Computed properties of HfZrSiO6 (I4mm)

This crystal was modelled from HfZrTiO6 (I4mm; itself made from ZrO2 by substitution) by replacing Ti by Si.

Method
r2SCAN: meta-GGA DFT (VASP), gave the structure
HSE06: hybrid DFT (VASP), at the r2SCAN geometry
PBEsol: plane-wave DFT (VASP), relaxed for itself

Computing times, on virtual CPUs of a shared Intel Xeon server
Method | k-points | One run
r2SCAN (VASP) | 9×9×9 | 3.6 min on 1 CPU
PBEsol (VASP) | 9×9×9 | 2 min on 1 CPU
MS-B86bl (VASP) | 9×9×9 | 7.9 min on 1 CPU
r2SCAN+rVV10 (VASP) | 9×9×9 | 3.7 min on 2 CPUs
HSE06 (VASP) | 5×5×5 | 14 min on 16 CPUs
RPA@r2SCAN (VASP) | n/a | 43 min on 16 CPUs
One run is the wall time to compute the 9-atom cell from scratch, at fixed geometry with those k-points, plus any analysis of its bands, orbitals and charges, which differs between methods. The RPA's time for a cell covers about twenty starts of its program, on the primitive cell and several k-meshes, which count as one run.

A machine-learned potential finds that this structure, once disturbed, distorts and gains at least 487 meV per atom.

Properties
Property | r2SCAN | HSE06 | PBEsol
Band gap (eV) | 1.09 | 1.83 | 0.57
Formation energy (eV/atom) | −2.954 | n/a | −2.838
Volume per atom (Å³) | 9.92 | n/a | 9.87
Harmonic-mean electron mass (m_e) | 0.302 | n/a | 0.269
Harmonic-mean hole mass (m_e) | 1.02 | n/a | 0.99

In r2SCAN the gap is indirect; the valence edge is mainly O p.

Stability
At 0 K, the machine-learned potential MACE-MPA-0 finds it unstable, with imaginary vibration at the zone centre (down to 297i cm⁻¹). The RPA's numerical error is about 5 meV per atom in a crystal with a clear gap and 15 in one without, or at times three times that, so it doesn't resolve smaller differences. In RPA@r2SCAN (VASP), at the r2SCAN geometry, this crystal's formation energy from the elements is −2.887 eV/atom.

Structure
The crystal is tetragonal (I4mm). Its primitive cell in JSON:
{"lattice_angstrom": [[0.0, -3.4676, 0.0], [-3.4676, 0.0, 0.0], [1.7338, -1.7338, -7.4249]], "species": ["O", "O", "O", "O", "O", "O", "Si", "Zr", "Hf"], "fractional": [[0.9092, 0.5908, 0.1816], [0.7563, 0.7437, 0.4874], [0.2563, 0.2437, 0.4874], [0.0846, 0.4154, 0.8308], [0.5846, 0.9154, 0.8308], [0.4092, 0.0908, 0.1816], [0.3328, 0.6672, 0.3345], [0.9973, 0.0027, 0.0054], [0.6698, 0.3302, 0.6604]]}